Mn3Co4Ni (Amm2)

This crystal was built from Fe3Co5 (Amm2; itself made from Co by substitution) by replacing 20% of the Co by Ni in an ordered pattern, then replacing Fe by Mn.

How was it computed?
VASP relaxed the cell in PBEsol, with PBE PAW potentials (Mn_pv, Co, Ni), a 500 eV cutoff, Gaussian smearing of 0.1 eV. A copy was also relaxed with the machine-learned potential SevenNet-l3i5.

Computing times, on virtual CPUs of a shared server
Method | k-points | One run
PBEsol (VASP) | 9×8×8 | 2.5 min on 2 CPUs
rSCAN (VASP) | 9×8×8 | 11 min on 2 CPUs
SevenNet-l3i5 | n/a | under 1 s on 1 CPU
One run is the wall time to compute the 8-atom cell from scratch, at fixed geometry with those k-points, plus any analysis of its bands, orbitals and charges, which differs between methods.

The density of states is a broadened average over interpolated bands, and can be 20% or more from the value at the Fermi level itself. The properties listed below are for a state with no moment on Co, Mn or Ni. The formation energy's elemental references include antiferromagnetic fcc Mn.

Where are the atoms?
The crystal is orthorhombic (Amm2). Its primitive cell in POSCAR format:
Mn3Co4Ni
1.0
0 3.8727 0
-2.4418 0 4.2409
2.4418 0 4.2409
Mn Ni Co
3 1 4
Direct
0.5 0.3281 0.8346
0.5 0.8346 0.3281
0 0.1684 0.1684
0.5 0.8315 0.8315
0 0.1652 0.6686
0 0.6666 0.6666
0.5 0.3368 0.3368
0 0.6686 0.1652

What is known of its stability?
At 0 K, SevenNet-l3i5 finds no imaginary vibration in a supercell of 64 atoms.

What does the calculation predict?
Formation energy (eV/atom): PBEsol gives 0.017, SevenNet-l3i5 gives −0.009
Volume per atom (Å³): PBEsol gives 10.03, SevenNet-l3i5 gives 10.54
Bulk modulus (GPa): SevenNet-l3i5 gives 195
Density of states at E_F (states/eV per atom): PBEsol gives 1.63

It has no band gap in PBEsol, and the states at the Fermi level are mainly Co d and Mn d. The force field MEAM disagrees on the volume per atom, giving 11.36 Å³.